Relaxed structures: Na2CO3

In Na2CO3, every Na atom was replaced by Li, K or Ag. Each began in the structure of Na2CO3, and the atoms and the lattice relaxed within its symmetry.

Na2CO3 (P63/mmc), unstable to distortion according to a learned potential, relaxed in PBE+D3(BJ) (SIESTA):
{"group": "P6_3/mmc", "cell": {"a": 5.239, "c": 6.158}, "sites": [["C", "2d", "1/3", "2/3", 0.75], ["Na", "2a", 0, 0, 0], ["Na", "2c", "1/3", "2/3", 0.25], ["O", "6h", 0.1897, 0.3795, 0.75]]}

Li2CO3 (P63/mmc), unstable to distortion according to a learned potential, relaxed in r2SCAN (VASP):
{"group": "P6_3/mmc", "cell": {"a": 4.888, "c": 5.436}, "sites": [["C", "2d", "1/3", "2/3", 0.75], ["Li", "2a", 0, 0, 0], ["Li", "2c", "1/3", "2/3", 0.25], ["O", "6h", 0.1815, 0.363, 0.75]]}

Li2CO3 (P63/mmc), unstable to distortion according to a learned potential, relaxed in PBE (VASP):
{"group": "P6_3/mmc", "cell": {"a": 4.934, "c": 5.59}, "sites": [["C", "2d", "1/3", "2/3", 0.75], ["Li", "2a", 0, 0, 0], ["Li", "2c", "1/3", "2/3", 0.25], ["O", "6h", 0.1819, 0.3637, 0.75]]}

Ag2CO3 (P63/mmc), unstable to distortion according to a learned potential, relaxed in PBE+D3(BJ) (SIESTA):
{"group": "P6_3/mmc", "cell": {"a": 5.178, "c": 7.065}, "sites": [["Ag", "2a", 0, 0, 0], ["Ag", "2c", "1/3", "2/3", 0.25], ["C", "2d", "1/3", "2/3", 0.75], ["O", "6h", 0.1879, 0.3757, 0.75]]}

Ag2CO3 (P63/mmc), held on the lattice of Na2CO3, relaxed in r2SCAN (VASP):
{"group": "P6_3/mmc", "cell": {"a": 5.217, "c": 6.096}, "sites": [["Ag", "2a", 0, 0, 0], ["Ag", "2c", "1/3", "2/3", 0.25], ["C", "2d", "1/3", "2/3", 0.75], ["O", "6h", 0.1915, 0.383, 0.75]]}

Ag2CO3 (P63/mmc), held on the lattice of Na2CO3, relaxed in PBE (VASP):
{"group": "P6_3/mmc", "cell": {"a": 5.281, "c": 6.337}, "sites": [["Ag", "2a", 0, 0, 0], ["Ag", "2c", "1/3", "2/3", 0.25], ["C", "2d", "1/3", "2/3", 0.75], ["O", "6h", 0.1918, 0.3837, 0.75]]}
